Relaxed structures: GaNbS2Se2

Sheets with different numbers of (100) layers were taken from layered GaNbS2Se2, stacked as in the bulk. Indices refer to the conventional cell of the ordered crystal (Pm). Each sheet stands free in vacuum, and its atoms and in-plane lattice relaxed.

GaNbS2Se2 (Pm), relaxed in optB88-vdW (CP2K):
{"group": "Pm", "cell": {"a": 5.976, "b": 3.588, "c": 6.6, "beta": 94.69}, "sites": [["Ga", "1a", 0.9374, 0, 0.0358], ["Nb", "1b", 0.0588, 0.5, 0.4852], ["S", "1a", 0.2676, 0, 0.6491], ["S", "1b", 0.2237, 0.5, 0.172], ["Se", "1a", 0.738, 0, 0.3497], ["Se", "1b", 0.7745, 0.5, 0.8081]]}

A sheet of GaNbS2Se2 (Pm), 1 layer, relaxed in r2SCAN+D3(BJ) (VASP):
6
Lattice="3.5433 0 0 0 6.4943 0 0 0 16.1508" pbc="T T F"
Se 0 2.403 6.545
Se 1.772 5.358 6.748
Ga 0 0.261 7.689
Nb 1.772 3.137 8.437
S 1.772 0.99 9.362
S 0 4.086 9.678

A sheet of GaNbS2Se2 (Pm), 1 layer, relaxed in PBE+D3(BJ) (GPAW):
6
Lattice="3.4141 0 0 0 6.468 0 0 0 16.1508" pbc="T T F"
Se 0 2.343 6.508
Se 1.707 5.234 6.659
Ga 0 0.23 7.799
Nb 1.707 3.164 8.406
S 1.707 0.985 9.396
S 0 4.214 9.691

A sheet of GaNbS2Se2 (Pm), 2 layers, relaxed in r2SCAN+D3(BJ) (VASP):
12
Lattice="3.5345 0 0 0 6.4891 0 0 0 21.9048" pbc="T T F"
Se 0 2.404 6.425
Se 1.767 5.373 6.645
Ga 0 0.276 7.604
Nb 1.767 3.148 8.308
S 1.767 1.006 9.269
S 0 4.101 9.556
Se 0 1.938 12.401
Se 1.767 4.911 12.614
Ga 0 6.301 13.576
Nb 1.767 2.68 14.283
S 1.767 0.535 15.231
S 0 3.635 15.53

A sheet of GaNbS2Se2 (Pm), 2 layers, relaxed in PBE+D3(BJ) (GPAW):
12
Lattice="3.414 0 0 0 6.4562 0 0 0 21.9048" pbc="T T F"
Se 0 2.207 6.455
Se 1.707 5.109 6.6
Ga 0 0.101 7.767
Nb 1.707 3.055 8.341
S 1.707 0.899 9.361
S 0 4.133 9.594
Se 0 1.997 12.314
Se 1.707 4.922 12.477
Ga 0 6.36 13.639
Nb 1.707 2.815 14.191
S 1.707 0.649 15.225
S 0 3.878 15.476
